Relaxed structures: Al2PAs

In Al2PAs, one As atom in 18 (site 2 of 2) was replaced by Sn or Sb. All runs used one cell of 72 atoms, in which the atoms and the lattice relaxed.

Sn substituting for As (site 2 of 2) in Al2PAs (C222), 1 in 18, spin-polarized, relaxed in r2SCAN:
{"group": "C2", "cell": {"a": 16.76, "b": 16.733, "c": 11.218, "beta": 90.0}, "sites": [["Al", "4c", 0.0796, 0.2494, 0.3739], ["Al", "4c", 0.0796, 0.4171, 0.124], ["Al", "4c", 0.0806, 0.4148, 0.621], ["Al", "4c", 0.0806, 0.2503, 0.8771], ["Al", "4c", 0.0826, 0.0837, 0.6335], ["Al", "4c", 0.0836, 0.083, 0.1305], ["Al", "4c", 0.0836, 0.583, 0.3701], ["Al", "4c", 0.086, 0.9164, 0.8764], ["Al", "4c", 0.0865, 0.9181, 0.3783], ["Al", "4c", 0.0867, 0.7503, 0.6224], ["Al", "4c", 0.0874, 0.5801, 0.8556], ["Al", "4c", 0.0913, 0.7534, 0.1349], ["Al", "4c", 0.247, 0.9167, 0.6251], ["Al", "4c", 0.2471, 0.7497, 0.8761], ["Al", "4c", 0.2473, 0.9171, 0.124], ["Al", "4c", 0.2479, 0.0831, 0.3715], ["Al", "4c", 0.249, 0.7502, 0.3791], ["Al", "4c", 0.2499, 0.0837, 0.8684], ["As", "2a", 0, 0.0005, 0], ["As", "2b", 0, 0.0027, 0.5], ["As", "2b", 0, 0.6658, 0.5], ["As", "4c", 0.0002, 0.8352, 0.7461], ["As", "4c", 0.1641, 0.1657, 0.5001], ["As", "4c", 0.1662, 0.5014, 0.9999], ["As", "4c", 0.1664, 0.3335, 0.2492], ["As", "4c", 0.1665, 0.3333, 0.7501], ["As", "4c", 0.167, 0.1658, 0], ["As", "4c", 0.1673, 0.5003, 0.5], ["P", "2a", 0, 0.3337, 0], ["P", "2b", 0, 0.331, 0.5], ["P", "4c", 0, 0.1674, 0.7528], ["P", "4c", 0.0001, 0.4969, 0.2552], ["P", "4c", 0.1665, 0.9991, 0.7509], ["P", "4c", 0.1665, 0.9992, 0.2499], ["P", "4c", 0.1672, 0.8339, 0.5001], ["P", "4c", 0.1674, 0.8337, 0.0002], ["P", "4c", 0.1695, 0.6671, 0.2554], ["P", "4c", 0.1697, 0.668, 0.7447], ["Sn", "2a", 0, 0.665, 0]]}

Sn substituting for As (site 2 of 2) in Al2PAs (C222), 1 in 18, spin-polarized, relaxed in PBEsol:
{"group": "C2", "cell": {"a": 16.748, "b": 16.705, "c": 11.202, "beta": 90.0}, "sites": [["Al", "4c", 0.0793, 0.2494, 0.3737], ["Al", "4c", 0.0793, 0.4174, 0.1238], ["Al", "4c", 0.0805, 0.4149, 0.6208], ["Al", "4c", 0.0806, 0.2504, 0.8774], ["Al", "4c", 0.0825, 0.0836, 0.6344], ["Al", "4c", 0.0836, 0.5831, 0.3695], ["Al", "4c", 0.0836, 0.0829, 0.1308], ["Al", "4c", 0.0859, 0.9161, 0.8767], ["Al", "4c", 0.0866, 0.918, 0.3783], ["Al", "4c", 0.0868, 0.7503, 0.6222], ["Al", "4c", 0.0878, 0.5808, 0.855], ["Al", "4c", 0.0919, 0.7527, 0.1345], ["Al", "4c", 0.2469, 0.9167, 0.6251], ["Al", "4c", 0.2471, 0.7498, 0.8762], ["Al", "4c", 0.2474, 0.9172, 0.1236], ["Al", "4c", 0.2475, 0.0831, 0.3713], ["Al", "4c", 0.2493, 0.7503, 0.3796], ["Al", "4c", 0.2499, 0.0836, 0.868], ["As", "2a", 0, 0.0005, 0], ["As", "2b", 0, 0.0028, 0.5], ["As", "2b", 0, 0.6657, 0.5], ["As", "4c", 0, 0.8348, 0.7465], ["As", "4c", 0.1636, 0.1655, 0.5002], ["As", "4c", 0.1659, 0.5018, 0.9999], ["As", "4c", 0.1662, 0.3336, 0.2491], ["As", "4c", 0.1665, 0.3334, 0.7502], ["As", "4c", 0.167, 0.1656, 0], ["As", "4c", 0.1674, 0.5005, 0.5], ["P", "2a", 0, 0.3338, 0], ["P", "2b", 0, 0.331, 0.5], ["P", "4c", 0, 0.1675, 0.7533], ["P", "4c", 0.0001, 0.497, 0.745], ["P", "4c", 0.1663, 0.9987, 0.7511], ["P", "4c", 0.1665, 0.9989, 0.2498], ["P", "4c", 0.1673, 0.8339, 0.5], ["P", "4c", 0.1674, 0.8337, 0.0002], ["P", "4c", 0.1699, 0.667, 0.2559], ["P", "4c", 0.1702, 0.6684, 0.7442], ["Sn", "2a", 0, 0.6649, 0]]}

Sb substituting for As (site 2 of 2) in Al2PAs (C222), 1 in 18, relaxed in r2SCAN:
{"group": "C2", "cell": {"a": 16.783, "b": 16.77, "c": 11.17, "beta": 90.0}, "sites": [["Al", "4c", 0.0799, 0.4171, 0.6252], ["Al", "4c", 0.0801, 0.25, 0.8761], ["Al", "4c", 0.0805, 0.2513, 0.3781], ["Al", "4c", 0.0806, 0.4164, 0.1234], ["Al", "4c", 0.0829, 0.583, 0.3673], ["Al", "4c", 0.0834, 0.0834, 0.6308], ["Al", "4c", 0.0835, 0.5835, 0.869], ["Al", "4c", 0.0861, 0.7499, 0.1238], ["Al", "4c", 0.0864, 0.7489, 0.6221], ["Al", "4c", 0.0864, 0.9166, 0.3768], ["Al", "4c", 0.0879, 0.0879, 0.1397], ["Al", "4c", 0.0911, 0.9122, 0.8687], ["Al", "4c", 0.247, 0.7499, 0.3754], ["Al", "4c", 0.2471, 0.7498, 0.8763], ["Al", "4c", 0.2471, 0.9169, 0.1239], ["Al", "4c", 0.2482, 0.9165, 0.6219], ["Al", "4c", 0.2487, 0.5834, 0.6295], ["Al", "4c", 0.2499, 0.5831, 0.1315], ["As", "2a", 0, 0.6659, 0], ["As", "2b", 0, 0.0009, 0.5], ["As", "2b", 0, 0.6643, 0.5], ["As", "4c", 0.0001, 0.8318, 0.2528], ["As", "4c", 0.1651, 0.5009, 0.4999], ["As", "4c", 0.1666, 0.3334, 0.7503], ["As", "4c", 0.1667, 0.3333, 0.2501], ["As", "4c", 0.1668, 0.5009, 0], ["As", "4c", 0.167, 0.1661, 0.5002], ["As", "4c", 0.1674, 0.1665, 0.9997], ["P", "2a", 0, 0.3332, 0], ["P", "2b", 0, 0.3349, 0.5], ["P", "4c", 0, 0.4992, 0.2482], ["P", "4c", 0, 0.1693, 0.7468], ["P", "4c", 0.1666, 0.6674, 0.2496], ["P", "4c", 0.1666, 0.6675, 0.7499], ["P", "4c", 0.1669, 0.833, 0.4997], ["P", "4c", 0.1678, 0.8323, 0.0003], ["P", "4c", 0.1684, 0.9992, 0.7468], ["P", "4c", 0.1685, 0.9992, 0.2531], ["Sb", "2a", 0, 0.0011, 0]]}

Sb substituting for As (site 2 of 2) in Al2PAs (C222), 1 in 18, relaxed in PBEsol:
{"group": "C2", "cell": {"a": 16.767, "b": 16.753, "c": 11.151, "beta": 90.0}, "sites": [["Al", "4c", 0.0797, 0.4172, 0.6252], ["Al", "4c", 0.0799, 0.25, 0.8762], ["Al", "4c", 0.0804, 0.2513, 0.3784], ["Al", "4c", 0.0805, 0.4164, 0.1232], ["Al", "4c", 0.0829, 0.583, 0.3665], ["Al", "4c", 0.0834, 0.0834, 0.6313], ["Al", "4c", 0.0836, 0.5836, 0.8686], ["Al", "4c", 0.0862, 0.7499, 0.1236], ["Al", "4c", 0.0865, 0.7488, 0.6219], ["Al", "4c", 0.0865, 0.9167, 0.377], ["Al", "4c", 0.0879, 0.0879, 0.1403], ["Al", "4c", 0.0912, 0.9122, 0.8687], ["Al", "4c", 0.2469, 0.7499, 0.3755], ["Al", "4c", 0.247, 0.9169, 0.1237], ["Al", "4c", 0.247, 0.7498, 0.8766], ["Al", "4c", 0.2482, 0.9165, 0.6216], ["Al", "4c", 0.2486, 0.5834, 0.6299], ["Al", "4c", 0.2499, 0.583, 0.132], ["As", "2a", 0, 0.6658, 0], ["As", "2b", 0, 0.001, 0.5], ["As", "2b", 0, 0.6641, 0.5], ["As", "4c", 0.0001, 0.8317, 0.2529], ["As", "4c", 0.165, 0.5011, 0.4999], ["As", "4c", 0.1666, 0.3334, 0.7503], ["As", "4c", 0.1667, 0.3333, 0.25], ["As", "4c", 0.1668, 0.501, 0], ["As", "4c", 0.1669, 0.1659, 0.5002], ["As", "4c", 0.1674, 0.1663, 0.9996], ["P", "2a", 0, 0.3331, 0], ["P", "2b", 0, 0.335, 0.5], ["P", "4c", 0, 0.499, 0.248], ["P", "4c", 0.0001, 0.1695, 0.7466], ["P", "4c", 0.1666, 0.6676, 0.2496], ["P", "4c", 0.1666, 0.6677, 0.7499], ["P", "4c", 0.1669, 0.833, 0.4997], ["P", "4c", 0.1677, 0.8323, 0.0004], ["P", "4c", 0.1684, 0.9991, 0.7467], ["P", "4c", 0.1685, 0.999, 0.2532], ["Sb", "2a", 0, 0.0013, 0]]}
